Computed properties of ScPtNiGe2 (I-4m2)

This crystal was derived from ScCoNiGe2 (I-4m2) by replacing Co by Pt.

How was it computed?
Structure relaxed by PBEsol in the program VASP. Relaxed separately: the machine-learned potential SevenNet-0.

Computing times, on virtual CPUs of a shared Intel Xeon server
Method | k-points | One run
PBEsol (VASP) | 10×10×10 | not given
OFR2 (VASP) | 10×10×10 | not given
r2SCAN (GPAW) | 10×10×10 | 13 min on 6 CPUs
SevenNet-0 | n/a | under 1 s on 1 CPU
One run is the wall time to compute the 5-atom cell from scratch, at fixed geometry with those k-points, plus any analysis of its bands, orbitals and charges, which differs between methods.

The properties listed below are for a state with no moment on Ni. The density of states is a broadened average over interpolated bands, and can be 20% or more from the value at the Fermi level itself.

Where are the atoms?
data_ScPtNiGe2
_symmetry_space_group_name_H-M 'I-4m2'
_symmetry_Int_Tables_number 119
_cell_length_a 3.93
_cell_length_b 3.93
_cell_length_c 10.309
_cell_angle_alpha 90
_cell_angle_beta 90
_cell_angle_gamma 90
loop_
_atom_site_label
_atom_site_fract_x
_atom_site_fract_y
_atom_site_fract_z
Sc1 0 0 0
Pt1 0 0.5 0.25
Ni1 0.5 0 0.25
Ge1 0 0 0.3856

What does the calculation predict?
Property | PBEsol | SevenNet-0
Formation energy (eV/atom) | −0.651 | −0.652
Volume per atom (Å³) | 15.92 | 16.59
Density of states at E_F (states/eV per atom) | 0.77 | n/a

It has no band gap in PBEsol, and the states at the Fermi level are mainly Ni d and Sc d.

What is known of its stability?
At 0 K, SevenNet-0 finds a vibration that is very soft or unstable.